Relaxed structures: LaTiNO2

In LaTiNO2, every Ti atom was replaced by Zr or Hf. Each began in the structure of LaTiNO2, and the atoms and the lattice relaxed within its symmetry.

LaTiNO2 (Pmma), unstable to distortion according to a learned potential, relaxed in PBE (Quantum ESPRESSO):
{"group": "Pmma", "cell": {"a": 5.647, "b": 3.861, "c": 5.714}, "sites": [["La", "2e", 0.25, 0, 0.7732], ["N", "2d", 0, 0.5, 0.5], ["O", "2b", 0, 0.5, 0], ["O", "2e", 0.25, 0, 0.218], ["Ti", "2f", 0.25, 0.5, 0.2725]]}

LaHfNO2 (Pmma), held on the lattice of LaTiNO2, relaxed in PBE (Quantum ESPRESSO):
{"group": "Pmma", "cell": {"a": 5.647, "b": 3.861, "c": 5.714}, "sites": [["Hf", "2f", 0.25, 0.5, 0.2561], ["La", "2e", 0.25, 0, 0.7571], ["N", "2d", 0, 0.5, 0.5], ["O", "2b", 0, 0.5, 0], ["O", "2e", 0.25, 0, 0.183]]}
